Relaxed structures: Pt2Sn

Films of Pt2Sn with (100) faces were cut to different thicknesses. Each has the bulk's composition, and bare surfaces. The in-plane lattice was held at the bulk's, and all atoms relaxed.

Pt2Sn (I4/mmm), relaxed in r2SCAN:
{"group": "I4/mmm", "cell": {"a": 3.96, "c": 7.372}, "sites": [["Pt", "4d", 0, 0.5, 0.25], ["Sn", "2a", 0, 0, 0]]}

Pt2Sn (I4/mmm), relaxed in PBEsol:
{"group": "I4/mmm", "cell": {"a": 3.924, "c": 7.411}, "sites": [["Pt", "4d", 0, 0.5, 0.25], ["Sn", "2a", 0, 0, 0]]}

The (100) surface of Pt2Sn (I4/mmm), 3.9 Å film, relaxed in r2SCAN:
6
Lattice="7.3706 0 0 0 3.9608 0 0 0 14.9621" pbc="T T F"
Sn 3.685 1.98 6.414
Pt 2.049 0 6.616
Pt 5.322 0 6.616
Pt 1.636 1.98 8.346
Pt 5.734 1.98 8.346
Sn 0 0 8.548

The (100) surface of Pt2Sn (I4/mmm), 3.9 Å film, relaxed in PBEsol:
6
Lattice="7.4114 0 0 0 3.9242 0 0 0 14.9621" pbc="T T F"
Sn 3.706 1.962 6.416
Pt 2.061 0 6.624
Pt 5.351 0 6.624
Pt 1.645 1.962 8.338
Pt 5.766 1.962 8.338
Sn 0 0 8.546

The (100) surface of Pt2Sn (I4/mmm), 5.9 Å film, relaxed in r2SCAN:
9
Lattice="7.3706 0 0 0 3.9608 0 0 0 16.9242" pbc="T T F"
Sn 3.685 1.98 6.271
Pt 2.054 0 6.66
Pt 5.317 0 6.66
Sn 0 0 8.462
Pt 1.857 1.98 8.462
Pt 5.513 1.98 8.462
Pt 2.054 0 10.265
Pt 5.317 0 10.265
Sn 3.685 1.98 10.654

The (100) surface of Pt2Sn (I4/mmm), 5.9 Å film, relaxed in PBEsol:
9
Lattice="7.4114 0 0 0 3.9242 0 0 0 16.9242" pbc="T T F"
Sn 3.706 1.962 6.292
Pt 2.05 0 6.668
Pt 5.362 0 6.668
Sn 0 0 8.462
Pt 1.88 1.962 8.462
Pt 5.532 1.962 8.462
Pt 2.05 0 10.256
Pt 5.362 0 10.256
Sn 3.706 1.962 10.632

The (100) surface of Pt2Sn (I4/mmm), 7.8 Å film, relaxed in r2SCAN:
12
Lattice="7.3706 0 0 0 3.9608 0 0 0 18.8863" pbc="T T F"
Sn 3.685 1.98 6.197
Pt 2.097 0 6.666
Pt 5.273 0 6.666
Sn 0 0 8.293
Pt 1.898 1.98 8.505
Pt 5.472 1.98 8.505
Pt 1.787 0 10.381
Pt 5.584 0 10.381
Sn 3.685 1.98 10.593
Pt 1.588 1.98 12.221
Pt 5.783 1.98 12.221
Sn 0 0 12.69

The (100) surface of Pt2Sn (I4/mmm), 7.8 Å film, relaxed in PBEsol:
12
Lattice="7.4114 0 0 0 3.9242 0 0 0 18.8863" pbc="T T F"
Sn 3.706 1.962 6.251
Pt 2.087 0 6.676
Pt 5.324 0 6.676
Sn 0 0 8.311
Pt 1.923 1.962 8.509
Pt 5.489 1.962 8.509
Pt 1.783 0 10.377
Pt 5.629 0 10.377
Sn 3.706 1.962 10.576
Pt 1.618 1.962 12.211
Pt 5.793 1.962 12.211
Sn 0 0 12.635

The (100) surface of Pt2Sn (I4/mmm), 9.8 Å film, relaxed in r2SCAN:
15
Lattice="7.3706 0 0 0 3.9608 0 0 0 20.8484" pbc="T T F"
Sn 3.685 1.98 6.152
Pt 2.136 0 6.682
Pt 5.235 0 6.682
Sn 0 0 8.266
Pt 1.838 1.98 8.498
Pt 5.532 1.98 8.498
Pt 1.73 0 10.424
Pt 5.64 0 10.424
Sn 3.685 1.98 10.424
Pt 1.838 1.98 12.35
Pt 5.532 1.98 12.35
Sn 0 0 12.582
Pt 2.136 0 14.167
Pt 5.235 0 14.167
Sn 3.685 1.98 14.696

The (100) surface of Pt2Sn (I4/mmm), 9.8 Å film, relaxed in PBEsol:
15
Lattice="7.4114 0 0 0 3.9242 0 0 0 20.8484" pbc="T T F"
Sn 3.706 1.962 6.221
Pt 2.125 0 6.698
Pt 5.287 0 6.698
Sn 0 0 8.293
Pt 1.856 1.962 8.51
Pt 5.555 1.962 8.51
Pt 1.736 0 10.424
Pt 5.675 0 10.424
Sn 3.706 1.962 10.424
Pt 1.856 1.962 12.338
Pt 5.555 1.962 12.338
Sn 0 0 12.556
Pt 2.125 0 14.15
Pt 5.287 0 14.15
Sn 3.706 1.962 14.628
